Relaxed structures: NbMoRhCo

In NbMoRhCo at 7.5 GPa, every Nb atom was replaced by Al, Ti or W. Each began in the structure of NbMoRhCo, and the atoms and the lattice relaxed at 7.5 GPa within its symmetry.

AlMoRhCo (Pmmm), at 7.5 GPa, spin-polarized, relaxed in PBE (VASP):
{"group": "Pmmm", "cell": {"a": 3.603, "b": 3.614, "c": 4.049}, "sites": [["Al", "1a", 0, 0, 0], ["Co", "1g", 0, 0.5, 0.5], ["Mo", "1d", 0.5, 0, 0.5], ["Rh", "1f", 0.5, 0.5, 0]]}

TiMoRhCo (Pmmm), at 7.5 GPa, relaxed in PBE (VASP):
{"group": "Pmmm", "cell": {"a": 3.66, "b": 3.706, "c": 3.971}, "sites": [["Co", "1g", 0, 0.5, 0.5], ["Mo", "1d", 0.5, 0, 0.5], ["Rh", "1f", 0.5, 0.5, 0], ["Ti", "1a", 0, 0, 0]]}
